Relaxed structures: ZrTeS4

In ZrTeS4, every Zr atom was replaced by Sn or Hf. Each began in the structure of ZrTeS4, and the atoms and the lattice relaxed within its symmetry.

ZrTeS4 (C2/m), relaxed in LDA (VASP):
{"group": "C2/m", "cell": {"a": 12.902, "b": 3.673, "c": 6.495, "beta": 119.83}, "sites": [["S", "4i", 0.1271, 0.5, 0.2884], ["S", "4i", 0.1328, 0, 0.8101], ["Te", "2d", 0, 0.5, 0.5], ["Zr", "2a", 0, 0, 0]]}

ZrTeS4 (C2/m), relaxed in rev-vdW-DF2 (CP2K):
{"group": "C2/m", "cell": {"a": 13.17, "b": 3.749, "c": 6.617, "beta": 119.72}, "sites": [["S", "4i", 0.1269, 0.5, 0.2842], ["S", "4i", 0.1329, 0, 0.8127], ["Te", "2d", 0, 0.5, 0.5], ["Zr", "2a", 0, 0, 0]]}

SnTeS4 (C2/m), relaxed in HSE06+D3 (VASP):
{"group": "C2/m", "cell": {"a": 13.737, "b": 3.705, "c": 6.444, "beta": 117.93}, "sites": [["S", "4i", 0.1206, 0.5, 0.9638], ["S", "4i", 0.1236, 0, 0.446], ["Sn", "2a", 0, 0, 0], ["Te", "2d", 0, 0.5, 0.5]]}

SnTeS4 (C2/m), relaxed in rVV10 (our DFT code):
{"group": "C2/m", "cell": {"a": 13.345, "b": 3.811, "c": 6.616, "beta": 119.52}, "sites": [["S", "4i", 0.1301, 0.5, 0.2858], ["S", "4i", 0.1332, 0, 0.8103], ["Sn", "2a", 0, 0, 0], ["Te", "2d", 0, 0.5, 0.5]]}

SnTeS4 (C2/m), relaxed in r2SCAN+D3(BJ) (our DFT code):
{"group": "C2/m", "cell": {"a": 13.498, "b": 3.725, "c": 6.477, "beta": 118.53}, "sites": [["S", "4i", 0.1248, 0.5, 0.2802], ["S", "4i", 0.1281, 0, 0.8063], ["Sn", "2a", 0, 0, 0], ["Te", "2d", 0, 0.5, 0.5]]}

SnTeS4 (C2/m), relaxed in LDA (VASP):
{"group": "C2/m", "cell": {"a": 12.968, "b": 3.702, "c": 6.412, "beta": 119.51}, "sites": [["S", "4i", 0.1318, 0.5, 0.2875], ["S", "4i", 0.1356, 0, 0.8124], ["Sn", "2a", 0, 0, 0], ["Te", "2d", 0, 0.5, 0.5]]}

HfTeS4 (C2/m), relaxed in LDA (VASP):
{"group": "C2/m", "cell": {"a": 12.912, "b": 3.648, "c": 6.465, "beta": 119.5}, "sites": [["Hf", "2a", 0, 0, 0], ["S", "4i", 0.1261, 0.5, 0.2838], ["S", "4i", 0.1321, 0, 0.8126], ["Te", "2d", 0, 0.5, 0.5]]}

HfTeS4 (C2/m), relaxed in rev-vdW-DF2 (CP2K):
{"group": "C2/m", "cell": {"a": 13.172, "b": 3.72, "c": 6.591, "beta": 119.42}, "sites": [["Hf", "2a", 0, 0, 0], ["S", "4i", 0.1257, 0.5, 0.2794], ["S", "4i", 0.132, 0, 0.8153], ["Te", "2d", 0, 0.5, 0.5]]}
